Relaxed structures: PbHfO3

In PbHfO3, every Hf atom was replaced by Ti, Zr or Sn. Each began in the structure of PbHfO3, and the atoms and the lattice relaxed within its symmetry.

PbHfO3 (R3m), relaxed in rMS-RPBEl (VASP):
{"group": "R3m", "cell": {"a": 5.87, "c": 7.311}, "sites": [["Hf", "3a", 0, 0, 0.4505], ["O", "9b", 0.0136, 0.5068, 0.9216], ["Pb", "3a", 0, 0, 0.0017]]}

PbHfO3 (R3m), relaxed in r2SCAN+rVV10 (VASP):
{"group": "R3m", "cell": {"a": 5.82, "c": 7.207}, "sites": [["Hf", "3a", 0, 0, 0.451], ["O", "9b", 0.0149, 0.5075, 0.9231], ["Pb", "3a", 0, 0, 0.9966]]}

PbHfO3 (R3m), relaxed in HSE06 (our DFT code):
{"group": "R3m", "cell": {"a": 5.858, "c": 7.287}, "sites": [["Hf", "3a", 0, 0, 0.4512], ["O", "9b", 0.0162, 0.5081, 0.92], ["Pb", "3a", 0, 0, 0.006]]}

PbHfO3 (R3m), relaxed in HSE12s (VASP):
{"group": "R3m", "cell": {"a": 5.81, "c": 7.21}, "sites": [["Hf", "3a", 0, 0, 0.4508], ["O", "9b", 0.0159, 0.508, 0.9209], ["Pb", "3a", 0, 0, 0.0035]]}

PbTiO3 (R3m), unstable to distortion according to a learned potential, relaxed in r2SCAN (our DFT code):
{"group": "R3m", "cell": {"a": 5.589, "c": 6.955}, "sites": [["O", "9b", 0.0037, 0.5018, 0.9239], ["Pb", "3a", 0, 0, 0.9829], ["Ti", "3a", 0, 0, 0.4625]]}

PbTiO3 (R3m), unstable to distortion according to a learned potential, relaxed in rMS-RPBEl (VASP):
{"group": "R3m", "cell": {"a": 5.63, "c": 7.003}, "sites": [["O", "9b", 0.0037, 0.5018, 0.9251], ["Pb", "3a", 0, 0, 0.9822], ["Ti", "3a", 0, 0, 0.4595]]}

PbTiO3 (R3m), unstable to distortion according to a learned potential, relaxed in r2SCAN+rVV10 (VASP):
{"group": "R3m", "cell": {"a": 5.572, "c": 6.9}, "sites": [["O", "9b", 0.0044, 0.5022, 0.9269], ["Pb", "3a", 0, 0, 0.9768], ["Ti", "3a", 0, 0, 0.4594]]}

PbTiO3 (R3m), unstable to distortion according to a learned potential, relaxed in HSE06 (our DFT code):
{"group": "R3m", "cell": {"a": 5.576, "c": 6.955}, "sites": [["O", "9b", 0.0028, 0.5014, 0.9231], ["Pb", "3a", 0, 0, 0.9845], ["Ti", "3a", 0, 0, 0.4632]]}

PbTiO3 (R3m), unstable to distortion according to a learned potential, relaxed in HSE12s (VASP):
{"group": "R3m", "cell": {"a": 5.546, "c": 6.892}, "sites": [["O", "9b", 0.0035, 0.5017, 0.9247], ["Pb", "3a", 0, 0, 0.9821], ["Ti", "3a", 0, 0, 0.4608]]}

PbZrO3 (R3m), relaxed in r2SCAN (our DFT code) (doubtful: two programs disagree under PBEsol):
{"group": "R3m", "cell": {"a": 5.9, "c": 7.333}, "sites": [["O", "9b", 0.0174, 0.5087, 0.9184], ["Pb", "3a", 0, 0, 0.0077], ["Zr", "3a", 0, 0, 0.4542]]}

PbZrO3 (R3m), relaxed in PBEsol (our DFT code) (doubtful: two programs disagree under PBEsol):
{"group": "R3m", "cell": {"a": 5.869, "c": 7.301}, "sites": [["O", "9b", 0.0174, 0.5087, 0.9193], ["Pb", "3a", 0, 0, 0.0053], ["Zr", "3a", 0, 0, 0.4538]]}

PbZrO3 (R3m), relaxed in rMS-RPBEl (VASP):
{"group": "R3m", "cell": {"a": 5.937, "c": 7.416}, "sites": [["O", "9b", 0.0155, 0.5077, 0.918], ["Pb", "3a", 0, 0, 0.0091], ["Zr", "3a", 0, 0, 0.454]]}

PbZrO3 (R3m), relaxed in r2SCAN+rVV10 (VASP):
{"group": "R3m", "cell": {"a": 5.887, "c": 7.296}, "sites": [["O", "9b", 0.0177, 0.5088, 0.9196], ["Pb", "3a", 0, 0, 0.0039], ["Zr", "3a", 0, 0, 0.4542]]}

PbZrO3 (R3m), relaxed in HSE06 (our DFT code):
{"group": "R3m", "cell": {"a": 5.886, "c": 7.329}, "sites": [["O", "9b", 0.0169, 0.5085, 0.9181], ["Pb", "3a", 0, 0, 0.0094], ["Zr", "3a", 0, 0, 0.4534]]}

PbZrO3 (R3m), relaxed in HSE12s (VASP):
{"group": "R3m", "cell": {"a": 5.869, "c": 7.294}, "sites": [["O", "9b", 0.0179, 0.5089, 0.9181], ["Pb", "3a", 0, 0, 0.0095], ["Zr", "3a", 0, 0, 0.4531]]}

PbSnO3 (R3m), unstable to distortion according to a learned potential, relaxed in r2SCAN (our DFT code) (doubtful: two programs disagree under PBEsol):
{"group": "R3m", "cell": {"a": 5.789, "c": 7.143}, "sites": [["O", "9b", 0.0175, 0.5087, 0.9243], ["Pb", "3a", 0, 0, 0.994], ["Sn", "3a", 0, 0, 0.45]]}

PbSnO3 (R3m), unstable to distortion according to a learned potential, relaxed in PBEsol (our DFT code) (doubtful: two programs disagree under PBEsol):
{"group": "R3m", "cell": {"a": 5.786, "c": 7.148}, "sites": [["O", "9b", 0.0189, 0.5095, 0.9238], ["Pb", "3a", 0, 0, 0.9944], ["Sn", "3a", 0, 0, 0.4511]]}

PbSnO3 (R3m), unstable to distortion according to a learned potential, relaxed in rMS-RPBEl (VASP):
{"group": "R3m", "cell": {"a": 5.846, "c": 7.237}, "sites": [["O", "9b", 0.0175, 0.5087, 0.9238], ["Pb", "3a", 0, 0, 0.9968], ["Sn", "3a", 0, 0, 0.4488]]}

PbSnO3 (R3m), unstable to distortion according to a learned potential, relaxed in r2SCAN+rVV10 (VASP):
{"group": "R3m", "cell": {"a": 5.778, "c": 7.119}, "sites": [["O", "9b", 0.0172, 0.5086, 0.9254], ["Pb", "3a", 0, 0, 0.9907], ["Sn", "3a", 0, 0, 0.4502]]}

PbSnO3 (R3m), unstable to distortion according to a learned potential, relaxed in HSE06 (our DFT code):
{"group": "R3m", "cell": {"a": 5.782, "c": 7.144}, "sites": [["O", "9b", 0.0177, 0.5088, 0.9234], ["Pb", "3a", 0, 0, 0.9969], ["Sn", "3a", 0, 0, 0.4499]]}

PbSnO3 (R3m), unstable to distortion according to a learned potential, relaxed in HSE12s (VASP):
{"group": "R3m", "cell": {"a": 5.758, "c": 7.11}, "sites": [["O", "9b", 0.0177, 0.5088, 0.9233], ["Pb", "3a", 0, 0, 0.9972], ["Sn", "3a", 0, 0, 0.4498]]}

PbTiO3 (R3m), held on the lattice of PbHfO3, relaxed in r2SCAN (our DFT code):
{"group": "R3m", "cell": {"a": 5.855, "c": 7.273}, "sites": [["O", "9b", 0.1685, 0.3371, 0.2459], ["Pb", "3a", 0, 0, 0.0076], ["Ti", "3a", 0, 0, 0.4717]]}

PbTiO3 (R3m), held on the lattice of PbHfO3, relaxed in PBEsol (our DFT code):
{"group": "R3m", "cell": {"a": 5.832, "c": 7.252}, "sites": [["O", "9b", 0.1683, 0.3366, 0.2466], ["Pb", "3a", 0, 0, 0.0064], ["Ti", "3a", 0, 0, 0.4708]]}

PbTiO3 (R3m), held on the lattice of PbHfO3, relaxed in rMS-RPBEl (VASP):
{"group": "R3m", "cell": {"a": 5.87, "c": 7.31}, "sites": [["O", "9b", 0.168, 0.336, 0.247], ["Pb", "3a", 0, 0, 0.006], ["Ti", "3a", 0, 0, 0.4701]]}

PbTiO3 (R3m), held on the lattice of PbHfO3, relaxed in r2SCAN+rVV10 (VASP):
{"group": "R3m", "cell": {"a": 5.82, "c": 7.208}, "sites": [["O", "9b", 0.1675, 0.335, 0.2489], ["Pb", "3a", 0, 0, 0.0014], ["Ti", "3a", 0, 0, 0.4689]]}

PbTiO3 (R3m), held on the lattice of PbHfO3, relaxed in HSE06 (our DFT code):
{"group": "R3m", "cell": {"a": 5.858, "c": 7.287}, "sites": [["O", "9b", 0.1695, 0.3389, 0.2443], ["Pb", "3a", 0, 0, 0.0107], ["Ti", "3a", 0, 0, 0.4735]]}

PbTiO3 (R3m), held on the lattice of PbHfO3, relaxed in HSE12s (VASP):
{"group": "R3m", "cell": {"a": 5.81, "c": 7.21}, "sites": [["O", "9b", 0.1687, 0.3374, 0.246], ["Pb", "3a", 0, 0, 0.0076], ["Ti", "3a", 0, 0, 0.4714]]}
